Computed properties of HfZrNb3CN4 (Imm2)

HfZrNb3CN4 was modelled from Zr2Nb3CN4 (Immm; itself made from NbN by substitution) by replacing 50% of the Zr by Hf in an ordered pattern.

Method
We optimised the atoms and lattice with plane-wave PBE in VASP, keeping the symmetry. For comparison we relaxed it with the machine-learned potential SevenNet-0.

Computing times, on virtual CPUs of a shared server
Method | k-points | One run
PBE (VASP) | 10×10×10 | 3.6 min on 8 CPUs
SevenNet-0 | n/a | under 1 s on 1 CPU
One run is the wall time to compute the 10-atom cell from scratch, at fixed geometry with those k-points, plus any analysis of its bands, orbitals and charges, which differs between methods.

A machine-learned potential finds that this structure, once disturbed, distorts and gains at least 8 meV per atom. The formation energy's elemental references include diamond-cubic C. The density of states is a broadened average over interpolated bands, and can be 20% or more from the value at the Fermi level itself. The k-mesh alone can make changes of about 3% in the density of states, so its trend here is hardly resolved.

Structure
data_HfZrNb3CN4
_symmetry_space_group_name_H-M 'Imm2'
_symmetry_Int_Tables_number 44
_cell_length_a 3.18
_cell_length_b 4.463
_cell_length_c 16.036
_cell_angle_alpha 90
_cell_angle_beta 90
_cell_angle_gamma 90
loop_
_atom_site_label
_atom_site_fract_x
_atom_site_fract_y
_atom_site_fract_z
C1 0 0 0.5016
N1 0 0 0.6984
N2 0 0 0.1021
N3 0 0 0.8978
N4 0 0 0.2996
Hf1 0 0.5 0.0999
Zr1 0.5 0 0.4006
Nb1 0.5 0 0.205
Nb2 0 0.5 0.4998
Nb3 0 0.5 0.2951

Stability
At 0 K, SevenNet-0 finds it unstable, with imaginary vibration at the zone centre (down to 158i cm⁻¹).

Properties
Method | Formation energy (eV/atom) | Volume per atom (Å³) | Density of states within 0.4 eV of E_F (states/eV per atom)
PBE | −1.191 | 11.38 | 0.40
SevenNet-0 | −1.155 | 11.63 | n/a

It has no band gap in PBE, and the states at the Fermi level are mainly Nb d.